Relaxed structures: MoSeTe

In MoSeTe, every Mo atom was replaced by Ti, W or Re. Each began in the structure of MoSeTe, and the atoms and the lattice relaxed within its symmetry.

TiSeTe (P-6m2), relaxed in PBE+D3(BJ) (VASP):
{"group": "P-6m2", "cell": {"a": 3.534, "c": 12.916}, "sites": [["Se", "2g", 0, 0, 0.1228], ["Te", "2i", "2/3", "1/3", 0.357], ["Ti", "1b", 0, 0, 0.5], ["Ti", "1e", "2/3", "1/3", 0]]}

TiSeTe (P-6m2), held on the lattice of MoSeTe, relaxed in PBE+D3(BJ) (VASP):
{"group": "P-6m2", "cell": {"a": 3.383, "c": 13.209}, "sites": [["Se", "2g", 0, 0, 0.1232], ["Te", "2i", "2/3", "1/3", 0.3535], ["Ti", "1b", 0, 0, 0.5], ["Ti", "1e", "2/3", "1/3", 0]]}
